Relaxed structures: TaNb3Al12

One point defect at a time was put into TaNb3Al12: Al vacancy (site 2 of 6); Ta-on-Al antisite (site 3 of 6); Nb-on-Al antisite (site 6 of 6). The perfect cell has 32 atoms. Its lattice was held, and the atoms relaxed.

TaNb3Al12 (P2/m), relaxed in r2SCAN:
{"group": "P2/m", "cell": {"a": 5.066, "b": 5.422, "c": 9.191, "beta": 94.61}, "sites": [["Al", "1b", 0, 0.5, 0], ["Al", "1h", 0.5, 0.5, 0.5], ["Al", "2j", 0.5, 0.2502, 0], ["Al", "2k", 0, 0.2495, 0.5], ["Al", "2m", 0.2504, 0, 0.7505], ["Al", "4o", 0.2506, 0.2498, 0.2504], ["Nb", "1a", 0, 0, 0], ["Nb", "2n", 0.2493, 0.5, 0.7501], ["Ta", "1g", 0.5, 0, 0.5]]}

TaNb3Al12 (P2/m), relaxed in PBEsol:
{"group": "P2/m", "cell": {"a": 5.059, "b": 5.409, "c": 9.171, "beta": 94.52}, "sites": [["Al", "1b", 0, 0.5, 0], ["Al", "1h", 0.5, 0.5, 0.5], ["Al", "2j", 0.5, 0.2502, 0], ["Al", "2k", 0, 0.2496, 0.5], ["Al", "2m", 0.2501, 0, 0.7506], ["Al", "4o", 0.2506, 0.2499, 0.2503], ["Nb", "1a", 0, 0, 0], ["Nb", "2n", 0.2492, 0.5, 0.7502], ["Ta", "1g", 0.5, 0, 0.5]]}

A neutral Al vacancy (site 2 of 6) in TaNb3Al12 (P2/m), 32-atom cell, relaxed in r2SCAN:
31
Lattice="-5.066 5.4224 0.0071 -5.066 -5.4224 0.0071 4.3409 0 9.1552" pbc="T T T"
Al -7.599 -1.355 0.011
Nb -10.085 0.044 0.014
Nb -5.113 0.044 0.007
Al -2.533 1.27 0.004
Al -7.599 1.465 0.011
Al -5.142 2.767 0.01
Al -3.919 -1.354 2.204
Al -1.491 -0.041 2.205
Al -3.972 -4.058 2.289
Nb -6.5 -2.723 2.293
Al -6.519 -0.012 2.299
Al -3.974 1.346 2.28
Al -3.979 4.07 2.299
Nb -6.489 2.685 2.351
Al -2.915 -2.714 4.59
Al -5.429 -1.364 4.588
Al -0.363 -1.358 4.581
Ta -2.889 -0.004 4.575
Ta 2.164 -0.004 4.588
Al -5.429 1.349 4.588
Al -0.363 1.338 4.581
Al -2.876 2.709 4.58
Nb -4.369 2.685 6.826
Al -1.817 -4.077 6.89
Al -1.812 -1.353 6.87
Al -4.338 -0.012 6.877
Al -1.819 1.365 6.881
Nb 0.709 2.7 6.877
Al 0.766 -0.041 6.957
Al -1.873 4.068 6.966
Al -0.649 -2.655 9.16

A neutral Al vacancy (site 2 of 6) in TaNb3Al12 (P2/m), 32-atom cell, relaxed in PBEsol:
31
Lattice="-5.0595 5.4089 0.0033 -5.0595 -5.4089 0.0033 4.3422 0 9.1398" pbc="T T T"
Al -7.589 -1.351 0.005
Nb -5.112 0.05 0.004
Al -2.53 1.254 0.002
Al -7.589 1.478 0.005
Al -5.137 2.766 0.01
Al -3.904 -1.351 2.181
Al -1.485 -0.045 2.194
Al -3.966 -4.048 2.282
Nb -6.488 -2.718 2.28
Al -6.508 -0.014 2.291
Al -3.968 1.344 2.271
Nb -6.477 2.676 2.345
Al -3.972 4.059 2.29
Al -2.91 -2.708 4.579
Al -5.418 -1.363 4.575
Al -0.359 -1.355 4.572
Ta -2.881 -0.005 4.56
Ta 2.163 -0.005 4.583
Al -5.418 1.344 4.575
Al -0.359 1.334 4.572
Al -2.866 2.701 4.567
Nb -4.359 2.676 6.805
Al -1.809 -4.065 6.875
Al -1.805 -1.35 6.856
Al -4.328 -0.014 6.858
Al 0.768 -0.045 6.949
Al -1.811 1.361 6.864
Nb 0.711 2.69 6.866
Al -1.873 4.057 6.966
Al -0.64 -2.643 9.137
Nb -5.724 0.05 9.145

A neutral Ta-on-Al antisite (site 3 of 6) in TaNb3Al12 (P2/m), 32-atom cell, relaxed in r2SCAN:
32
Lattice="-5.066 5.4224 0.0071 -5.066 -5.4224 0.0071 4.3409 0 9.1552" pbc="T T T"
Al -5.029 -2.707 0.021
Nb -5.051 0.004 0.017
Al -3.976 -4.091 2.301
Nb -6.484 -2.688 2.315
Nb -1.468 -2.688 2.274
Ta -3.975 -1.336 2.299
Al -6.507 0.005 2.31
Al -1.45 0.006 2.28
Al -3.979 1.416 2.298
Al -3.977 4.104 2.3
Al -2.934 -2.709 4.568
Al -5.454 -1.355 4.629
Al -0.352 -1.356 4.59
Ta -2.914 -0.001 4.57
Ta 2.165 -0.006 4.588
Al -0.339 1.346 4.589
Al -5.458 1.354 4.597
Al -2.903 2.721 4.586
Al -1.814 -4.08 6.871
Al -1.813 -1.392 6.869
Al -4.348 -0.019 6.886
Al 0.727 -0.018 6.87
Al -1.814 1.341 6.871
Nb -4.345 2.69 6.859
Nb 0.716 2.692 6.888
Al -1.814 4.057 6.87
Al 1.832 -1.359 9.116
Al -3.268 -1.358 9.159
Nb -5.785 -0.005 9.162
Al -3.283 1.353 9.158
Al 1.834 1.358 9.151
Al -0.718 2.722 9.16

A neutral Ta-on-Al antisite (site 3 of 6) in TaNb3Al12 (P2/m), 32-atom cell, relaxed in PBEsol:
32
Lattice="-5.0595 5.4089 0.0033 -5.0595 -5.4089 0.0033 4.3422 0 9.1398" pbc="T T T"
Al -5.02 -2.7 0.02
Nb -5.041 0.003 0.016
Al -3.969 -4.077 2.292
Nb -6.471 -2.68 2.306
Nb -1.466 -2.681 2.266
Ta -3.969 -1.333 2.291
Al -6.491 0.006 2.302
Al -1.451 0.006 2.271
Al -3.972 1.409 2.29
Al -3.971 4.094 2.292
Al -2.929 -2.702 4.554
Al -5.442 -1.352 4.611
Al -0.349 -1.354 4.58
Ta -2.91 -0.003 4.556
Ta 2.165 -0.006 4.579
Al -0.337 1.341 4.58
Al -5.449 1.355 4.584
Al -2.895 2.713 4.574
Nb -4.335 2.684 6.842
Al -1.806 -4.069 6.857
Al -1.806 -1.389 6.855
Al -4.339 -0.019 6.868
Al 0.731 -0.018 6.858
Al -1.806 1.337 6.856
Nb 0.72 2.686 6.875
Al -1.806 4.046 6.856
Al -3.256 -1.355 9.138
Al 1.836 -1.355 9.103
Nb -5.769 -0.006 9.139
Al -3.269 1.347 9.136
Al 1.841 1.358 9.133
Al -0.711 2.714 9.141

A neutral Nb-on-Al antisite (site 6 of 6) in TaNb3Al12 (P2/m), 32-atom cell, relaxed in r2SCAN:
{"group": "C2/m", "cell": {"a": 10.132, "b": 10.845, "c": 10.132, "beta": 115.29}, "sites": [["Al", "2b", 0, 0.5, 0], ["Al", "2c", 0, 0, 0.5], ["Al", "2d", 0, 0.5, 0.5], ["Al", "8j", 0.0012, 0.3762, 0.2512], ["Al", "8j", 0.0029, 0.1269, 0.2516], ["Al", "8j", 0.2491, 0.3743, 0.9967], ["Al", "8j", 0.2498, 0.375, 0.4983], ["Al", "8j", 0.2498, 0.2497, 0.2497], ["Nb", "2a", 0, 0, 0], ["Nb", "4g", 0, 0.2569, 0], ["Nb", "4i", 0.2443, 0.5, 0.7426], ["Nb", "4i", 0.247, 0, 0.7529], ["Ta", "4h", 0, 0.2493, 0.5]]}

A neutral Nb-on-Al antisite (site 6 of 6) in TaNb3Al12 (P2/m), 32-atom cell, relaxed in PBEsol:
{"group": "C2/m", "cell": {"a": 10.119, "b": 10.818, "c": 10.119, "beta": 115.37}, "sites": [["Al", "2b", 0, 0.5, 0], ["Al", "2c", 0, 0, 0.5], ["Al", "2d", 0, 0.5, 0.5], ["Al", "8j", 0.0011, 0.376, 0.251], ["Al", "8j", 0.0028, 0.1266, 0.2509], ["Al", "8j", 0.2496, 0.3745, 0.997], ["Al", "8j", 0.2498, 0.375, 0.4986], ["Al", "8j", 0.25, 0.2501, 0.7504], ["Nb", "2a", 0, 0, 0], ["Nb", "4g", 0, 0.2564, 0], ["Nb", "4i", 0.2448, 0.5, 0.7435], ["Nb", "4i", 0.2474, 0, 0.7526], ["Ta", "4h", 0, 0.2492, 0.5]]}
